Monoclinic TiSnS2Se2 from first principles

The starting structure is that of SnS2 (P-3m1), with half of the Sn replaced by Ti and half of the S replaced by Se in one ordered arrangement.

We optimised the atoms and lattice with plane-wave PBE+D3(BJ) in VASP, keeping the symmetry.

Computing times, on virtual CPUs of a shared server
Method | k-points | One run
PBE+D3(BJ) (VASP) | 7×10×6 | 4 min on 1 CPU
One run is the wall time to compute the 6-atom cell from scratch, at fixed geometry with those k-points, plus any analysis of its bands, orbitals and charges, which differs between methods.

The density of states is a broadened average over interpolated bands, and can be 20% or more from the value at the Fermi level itself. The formation energy's elemental references include the S8 molecule.

The crystal is monoclinic (P2/m). Its primitive cell in POSCAR format:
TiSnS2Se2
1.0
5.6979 0 0.0889
0 3.5737 0
0.093 0 6.4596
S Ti Se Sn
2 1 2 1
Direct
0.7616 0 0.6567
0.2384 0 0.3433
0 0.5 0.5
0.281 0.5 0.8084
0.719 0.5 0.1916
0 0 0

Formation energy (eV/atom): PBE+D3(BJ) gives −0.782
Volume per atom (Å³): PBE+D3(BJ) gives 21.92
Density of states at E_F (states/eV per atom): PBE+D3(BJ) gives 0.26

It has no band gap in PBE+D3(BJ), and the states at the Fermi level are mainly Se p and S p.